Relaxed structures: RhIn2

In RhIn2, every In atom was replaced by Sn or Pb. Each began in the structure of RhIn2, and the atoms and the lattice relaxed within its symmetry.

RhIn2 (Fddd), relaxed in PBEsol (Quantum ESPRESSO):
{"group": "Fddd", "origin": 2, "cell": {"a": 5.264, "b": 9.785, "c": 17.9}, "sites": [["In", "16f", 0.125, 0.281, 0.625], ["In", "16g", 0.125, 0.125, 0.0378], ["Rh", "16g", 0.125, 0.125, 0.4953]]}

RhSn2 (Fddd), relaxed in PBEsol (Quantum ESPRESSO):
{"group": "Fddd", "origin": 2, "cell": {"a": 5.302, "b": 10.138, "c": 17.561}, "sites": [["Rh", "16g", 0.125, 0.125, 0.253], ["Sn", "16f", 0.125, 0.2858, 0.125], ["Sn", "16g", 0.125, 0.125, 0.5414]]}

RhPb2 (Fddd), relaxed in r2SCAN (VASP):
{"group": "Fddd", "origin": 2, "cell": {"a": 5.614, "b": 10.518, "c": 18.357}, "sites": [["Pb", "16f", 0.125, 0.2844, 0.625], ["Pb", "16g", 0.125, 0.125, 0.0396], ["Rh", "16g", 0.125, 0.125, 0.4961]]}

RhPb2 (Fddd), relaxed in PBEsol (Quantum ESPRESSO):
{"group": "Fddd", "origin": 2, "cell": {"a": 5.553, "b": 10.344, "c": 18.269}, "sites": [["Pb", "16f", 0.125, 0.2853, 0.125], ["Pb", "16g", 0.125, 0.125, 0.5401], ["Rh", "16g", 0.125, 0.125, 0.2536]]}

RhPb2 (Fddd), held on the lattice of RhIn2, relaxed in r2SCAN (VASP):
{"group": "Fddd", "origin": 2, "cell": {"a": 5.312, "b": 9.942, "c": 18.051}, "sites": [["Pb", "16f", 0.125, 0.2885, 0.625], ["Pb", "16g", 0.125, 0.125, 0.0423], ["Rh", "16g", 0.125, 0.125, 0.4982]]}

RhPb2 (Fddd), held on the lattice of RhIn2, relaxed in PBEsol (Quantum ESPRESSO):
{"group": "Fddd", "origin": 2, "cell": {"a": 5.264, "b": 9.785, "c": 17.9}, "sites": [["Pb", "16f", 0.125, 0.2893, 0.125], ["Pb", "16g", 0.125, 0.125, 0.5427], ["Rh", "16g", 0.125, 0.125, 0.2516]]}
